Trigonal V2Fe3CoGa2 from first principles

V2Fe3CoGa2 was modelled from V2Mn3CoGa2 (R3m) by replacing Mn by Fe.

The geometry is from PBEsol (VASP, 500 eV cutoff) under symmetry constraints. Values from the machine-learned potential MACE-MPA-0 follow a separate relaxation.

Computing times, on virtual CPUs of a shared server
Method | k-points | One run
PBEsol (VASP) | 10×10×10 | 2.9 min on 12 CPUs
MACE-MPA-0 | n/a | under 1 s on 1 CPU
One run is the wall time to compute the 8-atom cell from scratch, at fixed geometry with those k-points, plus any analysis of its bands, orbitals and charges, which differs between methods.

The density of states is a broadened average over interpolated bands, and can be 20% or more from the value at the Fermi level itself. The spins were started parallel, and another order may lie lower.

Formation energy (eV/atom): PBEsol gives −0.352, MACE-MPA-0 gives −0.278
Spin moment per atom (μB): PBEsol gives 0.12
Volume per atom (Å³): PBEsol gives 11.29, MACE-MPA-0 gives 11.89
Bulk modulus (GPa): MACE-MPA-0 gives 196
Density of states at E_F (states/eV per atom): PBEsol gives 0.69

It has no band gap in PBEsol, and the states at the Fermi level are mainly Fe d, V d and Co d.

At 0 K, MACE-MPA-0 finds no imaginary vibration in a supercell of 32 atoms.

The crystal is trigonal (R3m). Its primitive cell in JSON:
{"lattice_angstrom": [[1.9991, 3.4626, 0.0], [-1.9991, 3.4626, 0.0], [0.0, -2.3084, 6.5233]], "species": ["V", "V", "Fe", "Fe", "Fe", "Co", "Ga", "Ga"], "fractional": [[0.8742, 0.8742, 0.6225], [0.3761, 0.3761, 0.1284], [0.5, 0.5, 0.5], [0.2501, 0.2501, 0.7503], [0.75, 0.75, 0.2499], [0.9998, 0.9998, 0.9993], [0.625, 0.625, 0.8751], [0.1249, 0.1249, 0.3747]]}